KYTiO4 (P4/nmm)

This crystal was built from KLaTiO4 (P4/nmm) by replacing La by Y.

How was it computed?
VASP relaxed the cell in PBEsol, with PBE PAW potentials (O, K_sv, Ti_sv, Y_sv), a 520 eV cutoff, Gaussian smearing of 0.1 eV. A copy was also relaxed with the machine-learned potential MACE-MPA-0.

Computing times, on virtual CPUs of a shared server
Method | k-points | One run
PBEsol (VASP) | 9×9×3 | 2.8 min on 4 CPUs
MACE-MPA-0 | n/a | under 1 s on 1 CPU
One run is the wall time to compute the 14-atom cell from scratch, at fixed geometry with those k-points, plus any analysis of its bands, orbitals and charges, which differs between methods.

Where are the atoms?
{"space_group": "P4/nmm (No. 129, origin choice 1)", "abc_angstrom": [3.773, 3.773, 12.983], "angles": [90, 90, 90], "sites": [["O", "4f", 0, 0, 0.2128], ["O", "2c", 0.5, 0, 0.3812], ["O", "2c", 0.5, 0, 0.0635], ["K", "2c", 0, 0.5, 0.4053], ["Ti", "2c", 0.5, 0, 0.2457], ["Y", "2c", 0, 0.5, 0.1012]]}

K has 5 O at 2.69 to 2.77 Å; Ti has 6 O at 1.76 to 2.37 Å.

What does the calculation predict?
Band gap (eV): PBEsol gives 2.19
Formation energy (eV/atom): PBEsol gives −3.098, MACE-MPA-0 gives −3.119
Volume per atom (Å³): PBEsol gives 13.20, MACE-MPA-0 gives 13.89
Harmonic-mean electron mass (m_e): PBEsol gives 0.767

In PBEsol the gap is indirect; the valence edge is mainly O p; the conduction edge is mainly Ti d.

What is known of its stability?
At 0 K, MACE-MPA-0 finds it unstable, with imaginary vibration at the zone centre (down to 69i cm⁻¹).